Computed properties of GaAl7Sb8 (Pmm2)

This crystal was modelled from InAl7As8 (Pmm2; itself made from AlAs by substitution) by replacing In by Ga, then replacing As by Sb.

We optimised the atoms and lattice with plane-wave HSE06 in VASP, keeping the symmetry. We then ran the hybrid r2SCAN50 (VASP) on the result. For comparison we relaxed it with r2SCAN (VASP) and the machine-learned potential SevenNet-l3i5.

Computing times, on virtual CPUs of a shared Intel Xeon server
Method | k-points | One run
HSE06 (VASP) | 5×2×2 | 9.3 min on 16 CPUs
r2SCAN (VASP) | 6×3×2 | 4.4 min on 2 CPUs
r2SCAN50 (VASP) | 3×2×1 | 5.8 min on 2 CPUs
SevenNet-l3i5 | n/a | under 1 s on 1 CPU
One run is the wall time to compute the 16-atom cell from scratch, at fixed geometry with those k-points, plus any analysis of its bands, orbitals and charges, which differs between methods. Semilocal runs correct the energies, forces and stresses of HSE06 (VASP) for a coarse k-mesh, and a single run's time leaves them out.

Spin-orbit coupling is left out of the properties listed below, though the crystal holds Sb. r2SCAN50 is a global hybrid on r2SCAN. r2SCAN50 typically makes a semiconductor's gap 2.2 eV too wide. The HSE06 k-mesh is coarse, which can put its gap about 0.05 eV off.

data_GaAl7Sb8
_symmetry_space_group_name_H-M 'Pmm2'
_symmetry_Int_Tables_number 25
_cell_length_a 4.361
_cell_length_b 8.723
_cell_length_c 12.332
_cell_angle_alpha 90
_cell_angle_beta 90
_cell_angle_gamma 90
loop_
_atom_site_label
_atom_site_fract_x
_atom_site_fract_y
_atom_site_fract_z
Al1 0 0.2495 0.0003
Al2 0.5 0.5 0.2501
Al3 0 0.2498 0.4997
Al4 0.5 0.5 0.75
Al5 0.5 0 0.7499
Sb1 0.5 0.2495 0.1253
Sb2 0 0.5 0.375
Sb3 0.5 0.2499 0.6248
Sb4 0 0.5 0.8754
Sb5 0 0 0.8749
Sb6 0 0 0.3743
Ga1 0.5 0 0.2499

Al has 4 Sb at 2.67 Å; Ga has 4 Sb at 2.66 to 2.67 Å.

Property | Method and value
Band gap (eV) | HSE06 gives 1.50, r2SCAN gives 1.17, r2SCAN50 gives 3.40
Formation energy (eV/atom) | HSE06 gives −0.280, r2SCAN gives −0.251, SevenNet-l3i5 gives −0.171
Volume per atom (Å³) | HSE06 gives 29.32, r2SCAN gives 29.47, SevenNet-l3i5 gives 30.23
Harmonic-mean electron mass (m_e) | r2SCAN gives 0.145
Harmonic-mean hole mass (m_e) | r2SCAN gives 0.18

In HSE06 the gap is direct; the valence edge is mainly Sb p.